Relaxed structures: Hf4MnRh3

In Hf4MnRh3, one Rh atom in 12 (next to 8 Hf and 6 Rh) was replaced by Co, Ni or Pt. All runs used one cell of 32 atoms, in which the atoms and the lattice relaxed.

Hf4MnRh3 (P4/mmm), relaxed in PBEsol:
{"group": "P4/mmm", "cell": {"a": 3.213, "c": 12.719}, "sites": [["Hf", "2g", 0, 0, 0.1179], ["Hf", "2g", 0, 0, 0.3731], ["Mn", "1c", 0.5, 0.5, 0], ["Rh", "1d", 0.5, 0.5, 0.5], ["Rh", "2h", 0.5, 0.5, 0.2492]]}

Co substituting for Rh (next to 8 Hf and 6 Rh) in Hf4MnRh3 (P4/mmm), 1 in 12, spin-polarized, relaxed in PBEsol:
{"group": "I4/mmm", "cell": {"a": 6.41, "c": 25.408}, "sites": [["Co", "2b", 0, 0, 0.5], ["Hf", "16m", 0.2471, 0.2471, 0.4372], ["Hf", "16m", 0.2497, 0.2497, 0.1909], ["Mn", "4d", 0, 0.5, 0.25], ["Mn", "4e", 0, 0, 0.2497], ["Rh", "2a", 0, 0, 0], ["Rh", "4c", 0, 0.5, 0], ["Rh", "4e", 0, 0, 0.1243], ["Rh", "4e", 0, 0, 0.374], ["Rh", "8g", 0, 0.5, 0.1251]]}

Co substituting for Rh (next to 8 Hf and 6 Rh) in Hf4MnRh3 (P4/mmm), 1 in 12, spin-polarized, relaxed in r2SCAN:
{"group": "I4/mmm", "cell": {"a": 6.478, "c": 25.475}, "sites": [["Co", "2b", 0, 0, 0.5], ["Hf", "16m", 0.2478, 0.2478, 0.437], ["Hf", "16m", 0.2499, 0.2499, 0.1908], ["Mn", "4d", 0, 0.5, 0.25], ["Mn", "4e", 0, 0, 0.2498], ["Rh", "2a", 0, 0, 0], ["Rh", "4c", 0, 0.5, 0], ["Rh", "4e", 0, 0, 0.124], ["Rh", "4e", 0, 0, 0.3751], ["Rh", "8g", 0, 0.5, 0.1248]]}

Ni substituting for Rh (next to 8 Hf and 6 Rh) in Hf4MnRh3 (P4/mmm), 1 in 12, relaxed in PBEsol:
{"group": "I4/mmm", "cell": {"a": 6.394, "c": 25.553}, "sites": [["Hf", "16m", 0.247, 0.247, 0.437], ["Hf", "16m", 0.2499, 0.2499, 0.1911], ["Mn", "4d", 0, 0.5, 0.25], ["Mn", "4e", 0, 0, 0.2494], ["Ni", "2b", 0, 0, 0.5], ["Rh", "2a", 0, 0, 0], ["Rh", "4c", 0, 0.5, 0], ["Rh", "4e", 0, 0, 0.1241], ["Rh", "4e", 0, 0, 0.3731], ["Rh", "8g", 0, 0.5, 0.1255]]}

Ni substituting for Rh (next to 8 Hf and 6 Rh) in Hf4MnRh3 (P4/mmm), 1 in 12, relaxed in r2SCAN:
{"group": "I4/mmm", "cell": {"a": 6.47, "c": 25.497}, "sites": [["Hf", "16m", 0.2471, 0.2471, 0.4372], ["Hf", "16m", 0.2499, 0.2499, 0.1908], ["Mn", "4d", 0, 0.5, 0.25], ["Mn", "4e", 0, 0, 0.2495], ["Ni", "2b", 0, 0, 0.5], ["Rh", "2a", 0, 0, 0], ["Rh", "4c", 0, 0.5, 0], ["Rh", "4e", 0, 0, 0.1237], ["Rh", "4e", 0, 0, 0.3739], ["Rh", "8g", 0, 0.5, 0.1243]]}

Pt substituting for Rh (next to 8 Hf and 6 Rh) in Hf4MnRh3 (P4/mmm), 1 in 12, relaxed in PBEsol:
{"group": "I4/mmm", "cell": {"a": 6.4, "c": 25.748}, "sites": [["Hf", "16m", 0.2498, 0.2498, 0.0641], ["Hf", "16m", 0.2498, 0.2498, 0.3085], ["Mn", "4d", 0, 0.5, 0.25], ["Mn", "4e", 0, 0, 0.2494], ["Pt", "2b", 0, 0, 0.5], ["Rh", "2a", 0, 0, 0], ["Rh", "4c", 0, 0.5, 0], ["Rh", "4e", 0, 0, 0.1256], ["Rh", "4e", 0, 0, 0.3718], ["Rh", "8g", 0, 0.5, 0.1259]]}

Pt substituting for Rh (next to 8 Hf and 6 Rh) in Hf4MnRh3 (P4/mmm), 1 in 12, relaxed in r2SCAN:
{"group": "I4/mmm", "cell": {"a": 6.515, "c": 25.397}, "sites": [["Hf", "16m", 0.2491, 0.2491, 0.0635], ["Hf", "16m", 0.2499, 0.2499, 0.3092], ["Mn", "4d", 0, 0.5, 0.25], ["Mn", "4e", 0, 0, 0.2498], ["Pt", "2b", 0, 0, 0.5], ["Rh", "2a", 0, 0, 0], ["Rh", "4c", 0, 0.5, 0], ["Rh", "4e", 0, 0, 0.1248], ["Rh", "4e", 0, 0, 0.3744], ["Rh", "8g", 0, 0.5, 0.1242]]}
